PrNiGa (Pnma)

The starting structure is Materials Project mp-1103558.

VASP relaxed the atoms and the lattice in PBE, with PBE PAW potentials (Ni_pv, Ga_d, Pr_3), a 520 eV cutoff, Gaussian smearing of 0.1 eV and 4×6×4 k-points along the computed cell's own vectors. The spins are collinear and spin–orbit coupling is left out, so no moment has an orbital part. An atom's moment is the part within a sphere round it, so the atoms' moments needn't add up to the cell's.

Computing times, on virtual CPUs of a shared server
Method | k-points | Work | Runs | Total CPU time
PBE (VASP) | 4×6×4 | 1 cell of 12 atoms, relaxed | 11 | 8.8 h
A total includes any relaxation, mostly from another method's geometry, and further runs for band edges, spin states, other properties or references, whose cells and meshes can differ.

The 4f electrons of Pr are frozen in the core, as in Pr³⁺, so no computed moment includes theirs. By Hund's rules the free ion has 3.2 μB, from spin and orbit together, and a crystal's field can lower that. The PBE formation energy is against the pure elements, each relaxed by the same method, and has no fitted corrections. In a test on known compounds, such values lay typically 0.05 eV per atom from measured enthalpies, and over 0.18 in one case of ten. It doesn't show whether the crystal is stable against other compounds.

The crystal is orthorhombic, Pnma (No. 62), with a = 7.387 Å, b = 4.566 Å, c = 6.950 Å. These and the sites are of the conventional cell, and the computed one has 12 atoms.

Element | Site | Position | Spin moment in PBE, without the 4f electrons of Pr (μB)
Ni | 4c | 0.1605, 3/4, 0.4221 | 0.00
Ga | 4c | 0.1816, 1/4, 0.6026 | 0.00
Pr | 4c | 0.0325, 1/4, 0.1852 | 0.00

Net spin moment of the 12-atom cell, without the 4f electrons of Pr: PBE gives 0.00 μB
Formation energy: PBE gives −0.544 eV/atom
Volume: PBE gives 19.53 Å³ per atom

In PBE the state given has no atom with a moment of 0.1 μB or more, and no gap or one of under 0.1 eV. Its spins started with sizes of 1.5 μB on Ni. The crystal was first relaxed from a start with parallel spins, and two other patterns of signs were then tried at that geometry. Both ended with much the same moments as the first. An order that wasn't tried may lie lower. The relaxation kept the symmetry of the atoms and their starting spins. Any distortions of under 0.02 Å were then averaged out.